Relaxed structures: CdS

In strained CdS, one S atom in 18 was replaced by P or Br. All runs used one cell of 36 atoms, in which the atoms and the lattice normal to the strained plane relaxed.

CdS (P63mc), under +0.75% of biaxial strain in the (0001) plane, relaxed in PBE (Quantum ESPRESSO):
{"group": "P6_3mc", "cell": {"a": 4.235, "c": 6.796}, "sites": [["Cd", "2b", "1/3", "2/3", 0.5023], ["S", "2b", "1/3", "2/3", 0.1227]]}

P substituting for S in CdS (P63mc), under +0.75% of biaxial strain in the (0001) plane, 1 in 18, spin-polarized, relaxed in PBE (Quantum ESPRESSO):
{"group": "R3m", "cell": {"a": 12.705, "c": 20.414}, "sites": [["Cd", "3a", 0, 0, 0.2234], ["Cd", "3a", 0, 0, 0.5564], ["Cd", "3a", 0, 0, 0.8873], ["Cd", "9b", 0.2175, 0.1087, 0.7227], ["Cd", "9b", 0.2219, 0.4438, 0.7242], ["Cd", "9b", 0.2221, 0.1111, 0.3892], ["Cd", "18c", 0.0016, 0.3339, 0.5561], ["P", "3a", 0, 0, 0.7636], ["S", "3a", 0, 0, 0.097], ["S", "3a", 0, 0, 0.4296], ["S", "9b", 0.2217, 0.4435, 0.2623], ["S", "9b", 0.222, 0.4439, 0.9295], ["S", "9b", 0.2222, 0.4444, 0.5981], ["S", "18c", 0.0002, 0.3326, 0.4297]]}

Br substituting for S in CdS (P63mc), under +0.75% of biaxial strain in the (0001) plane, 1 in 18, relaxed in PBE (Quantum ESPRESSO):
{"group": "R3m", "cell": {"a": 12.705, "c": 20.724}, "sites": [["Br", "3a", 0, 0, 0.7646], ["Cd", "3a", 0, 0, 0.2213], ["Cd", "3a", 0, 0, 0.5556], ["Cd", "3a", 0, 0, 0.9056], ["Cd", "9b", 0.2088, 0.4175, 0.3839], ["Cd", "9b", 0.221, 0.1105, 0.389], ["Cd", "9b", 0.2222, 0.4444, 0.7222], ["Cd", "18c", 0.0026, 0.3348, 0.8891], ["S", "3a", 0, 0, 0.0959], ["S", "3a", 0, 0, 0.431], ["S", "9b", 0.2207, 0.4414, 0.5971], ["S", "9b", 0.221, 0.1105, 0.264], ["S", "9b", 0.2219, 0.4438, 0.2623], ["S", "18c", 0.001, 0.3319, 0.0976]]}
